Crystal record: Mg2Mn2S3Se (C2/m)

This crystal was built from Pb2Sn2S3Se (R-3m; itself made from Pb4S3Se by substitution) by replacing Pb by Mg, then replacing Sn by Mn.

Method
PBEsol: plane-wave DFT (VASP), gave the structure
HSE06: hybrid DFT (VASP), at the PBEsol geometry
SevenNet-0: machine-learned potential, relaxed for itself

Computing times, on virtual CPUs of a shared AMD EPYC server
Method | k-points | One run
PBEsol (VASP) | 9×5×3 | not given
r2SCAN (GPAW) | 9×5×3 | 23 min on 8 CPUs
HLE17 (VASP) | 9×5×3 | not given
revPBE0 (VASP) | 5×3×2 | not given
HSE06 (VASP) | 5×3×2 | not given
SevenNet-0 | n/a | under 1 s on 1 CPU
One run is the wall time to compute the 16-atom cell from scratch, at fixed geometry with those k-points, plus any analysis of its bands, orbitals and charges, which differs between methods.

The relaxed crystal lies within 0.1 Å of the higher symmetry R-3m. In a test of crystals so near a higher symmetry, about one in twenty had stopped over 1 meV per atom short of its minimum. The formation energy's elemental references include antiferromagnetic fcc Mn and the S8 molecule. Bulk Mg2Mn2S3Se was computed with one antiparallel order, which can lower its symmetry. At its relaxed geometry under PBEsol, the parallel order ends about 130 meV per magnetic atom higher, and no other order was tried.

Structure
The crystal is monoclinic, C2/m (No. 12), with a = 6.338 Å, b = 3.661 Å, c = 12.167 Å, β = 100.0°. Its sites are S 4i (0.750, 0, 0.2497), 2d (0, 1/2, 1/2); Se 2a (0, 0, 0); Mn 4i (0.381, 0, 0.1333); Mg 4i (0.125, 0, 0.3754). Mg has 6 S at 2.59 to 2.60 Å; Mn has 3 S at 2.51 to 2.54 and 3 Se at 2.64 to 2.66 Å.

Properties
Band gap (eV): PBEsol gives 0.77, HSE06 gives 2.62
Formation energy (eV/atom): PBEsol gives −0.932, SevenNet-0 gives −0.914
Volume per atom (Å³): PBEsol gives 17.38, SevenNet-0 gives 18.17
Bulk modulus (GPa): SevenNet-0 gives 66
Harmonic-mean hole mass (m_e): PBEsol gives 0.59

In PBEsol the gap is nearly direct; the valence edge is mainly Mn d, Se p and S p; the conduction edge is mainly Mn d. revPBE0 typically makes a semiconductor's gap 0.6 eV too wide. The hybrid revPBE0 in the program VASP disagrees on the band gap, giving 3.38 eV.

Stability
At 0 K, SevenNet-0 finds no imaginary vibration in a supercell of 64 atoms.